Relaxed structures: Ca3GeN

In Ca3GeN, every Ge atom was replaced by Si or Sn. Each began in the structure of Ca3GeN, and the atoms and the lattice relaxed within its symmetry.

Ca3GeN (Pm-3m), relaxed in vdW-DF-C09 (SIESTA):
{"group": "Pm-3m", "cell": {"a": 4.759}, "sites": [["Ca", "3c", 0, 0.5, 0.5], ["Ge", "1a", 0, 0, 0], ["N", "1b", 0.5, 0.5, 0.5]]}

Ca3SiN (Pm-3m), relaxed in PBEsol (our DFT code):
{"group": "Pm-3m", "cell": {"a": 4.743}, "sites": [["Ca", "3c", 0, 0.5, 0.5], ["N", "1b", 0.5, 0.5, 0.5], ["Si", "1a", 0, 0, 0]]}

Ca3SiN (Pm-3m), relaxed in vdW-DF-C09 (SIESTA):
{"group": "Pm-3m", "cell": {"a": 4.751}, "sites": [["Ca", "3c", 0, 0.5, 0.5], ["N", "1b", 0.5, 0.5, 0.5], ["Si", "1a", 0, 0, 0]]}

Ca3SnN (Pm-3m), relaxed in PBEsol (our DFT code):
{"group": "Pm-3m", "cell": {"a": 4.842}, "sites": [["Ca", "3c", 0, 0.5, 0.5], ["N", "1b", 0.5, 0.5, 0.5], ["Sn", "1a", 0, 0, 0]]}

Ca3SnN (Pm-3m), relaxed in r2SCAN (our DFT code):
{"group": "Pm-3m", "cell": {"a": 4.886}, "sites": [["Ca", "3c", 0, 0.5, 0.5], ["N", "1b", 0.5, 0.5, 0.5], ["Sn", "1a", 0, 0, 0]]}

Ca3SnN (Pm-3m), relaxed in vdW-DF-C09 (SIESTA):
{"group": "Pm-3m", "cell": {"a": 4.842}, "sites": [["Ca", "3c", 0, 0.5, 0.5], ["N", "1b", 0.5, 0.5, 0.5], ["Sn", "1a", 0, 0, 0]]}

Ca3SiN (Pm-3m), held on the lattice of Ca3GeN, relaxed in PBEsol (our DFT code):
{"group": "Pm-3m", "cell": {"a": 4.755}, "sites": [["Ca", "3c", 0, 0.5, 0.5], ["N", "1b", 0.5, 0.5, 0.5], ["Si", "1a", 0, 0, 0]]}

Ca3SiN (Pm-3m), held on the lattice of Ca3GeN, relaxed in r2SCAN (our DFT code):
{"group": "Pm-3m", "cell": {"a": 4.792}, "sites": [["Ca", "3c", 0, 0.5, 0.5], ["N", "1b", 0.5, 0.5, 0.5], ["Si", "1a", 0, 0, 0]]}

Ca3SiN (Pm-3m), held on the lattice of Ca3GeN, relaxed in vdW-DF-C09 (SIESTA):
{"group": "Pm-3m", "cell": {"a": 4.759}, "sites": [["Ca", "3c", 0, 0.5, 0.5], ["N", "1b", 0.5, 0.5, 0.5], ["Si", "1a", 0, 0, 0]]}
